Monoclinic AgMnMo2O8 from first principles

The starting structure is that of NaFeW2O8 (P2/c), with Fe replaced by Mn, Na replaced by Ag, and W replaced by Mo.

VASP relaxed the atoms and the lattice in PBE+U, with PBE PAW potentials (O, Mn_pv, Mo_pv, Ag), a 520 eV cutoff, Gaussian smearing of 0.05 eV, U = 3.9 eV on Mn d, U = 4.38 eV on Mo d and 2×4×5 k-points along the computed cell's own vectors. r2SCAN was run once at that geometry, with no U, from the same starting spins. The spins are collinear and spin–orbit coupling is left out, so no moment has an orbital part. An atom's moment is the part within a sphere round it, so the atoms' moments needn't add up to the cell's. In a test, such moments on V to Ni lay typically 0.2 to 0.4 μB from measured ordered moments. In a test, a search of spin orders like the one below ended with antiparallel spins for three in four known antiferromagnets, and with parallel ones for seven in eight ferromagnets.

Computing times, on virtual CPUs of a shared Intel Xeon server
Method | k-points | Work | Runs | Total CPU time
PBE+U (VASP) | 2×4×5 | 1 cell of 24 atoms, relaxed | 3 | 70 min
r2SCAN (VASP) | 2×4×5 | 1 cell of 24 atoms, fixed geometry | 1 | 62 min
A total includes any relaxation, mostly from another method's geometry, and further runs for band edges, spin states, other properties or references, whose cells and meshes can differ.

A machine-learned potential finds that the relaxed structure, once disturbed, distorts and gains about 5 meV per atom or more. The PBE+U formation energy is against the pure elements, each relaxed by the same method but with no U on Mn or Mo. It includes the fitted corrections of Wang et al. (2021) that the Materials Project uses: −0.687 eV for each O, −1.668 eV for each Mn and −3.202 eV for each Mo. In a test on known compounds, such values lay typically 0.05 eV per atom from measured enthalpies, and over 0.18 in one case of ten. It doesn't show whether the crystal is stable against other compounds.

The crystal is monoclinic (P2/c). Its 24-atom cell in JSON:
{"lattice_angstrom": [[10.0772, 0.0, -0.0012], [0.0, 5.9165, 0.0], [-0.0827, 0.0, 4.9793]], "species": ["O", "O", "O", "O", "O", "O", "O", "O", "O", "O", "O", "O", "O", "O", "O", "O", "Mn", "Mn", "Mo", "Mo", "Mo", "Mo", "Ag", "Ag"], "fractional": [[0.8723, 0.8778, 0.9415], [0.1277, 0.8778, 0.5585], [0.1277, 0.1222, 0.0585], [0.8723, 0.1222, 0.4415], [0.6701, 0.9102, 0.5594], [0.3299, 0.9102, 0.9406], [0.3299, 0.0898, 0.4406], [0.6701, 0.0898, 0.0594], [0.8922, 0.6336, 0.429], [0.1078, 0.6336, 0.071], [0.1078, 0.3664, 0.571], [0.8922, 0.3664, 0.929], [0.6529, 0.371, 0.6305], [0.3471, 0.371, 0.8695], [0.3471, 0.629, 0.3695], [0.6529, 0.629, 0.1305], [0.0, 0.3307, 0.25], [0.0, 0.6693, 0.75], [0.7658, 0.823, 0.2531], [0.2342, 0.823, 0.2469], [0.2342, 0.177, 0.7469], [0.7658, 0.177, 0.7531], [0.5, 0.3055, 0.25], [0.5, 0.6945, 0.75]]}

Spin moments in μB, in the same order of atoms:
PBE+U: −0.01 −0.01 −0.01 −0.01 −0.01 −0.01 −0.01 −0.01 −0.04 −0.04 −0.04 −0.04 −0.01 −0.01 −0.01 −0.01 3.91 3.91 0.09 0.09 0.09 0.09 −0.02 −0.02
r2SCAN: 0.01 0.01 0.01 0.01 0.01 0.01 0.01 0.01 −0.02 −0.02 −0.02 −0.02 0.00 0.00 0.00 0.00 3.74 3.74 0.08 0.08 0.08 0.08 −0.01 −0.01

Net spin moment of the 24-atom cell: PBE+U gives 8.00 μB, r2SCAN gives 8.00 μB
Formation energy: PBE+U gives −1.800 eV/atom
Volume: PBE+U gives 12.37 Å³ per atom

In PBE+U the state given has parallel spins, and a gap at the computed k-points. Its spins started with sizes of 5 μB on Mn and 1 μB on Mo. The crystal was first relaxed from a start with parallel spins, and one other pattern of signs was then tried at that geometry. The first state is the one given. The other had antiparallel spins that cancel, and lay within 1 meV per atom of Mn of it, above or below. So small a difference leaves the true order open. The relaxation kept the symmetry of the atoms and their starting spins. Any distortions of under 0.02 Å were then averaged out.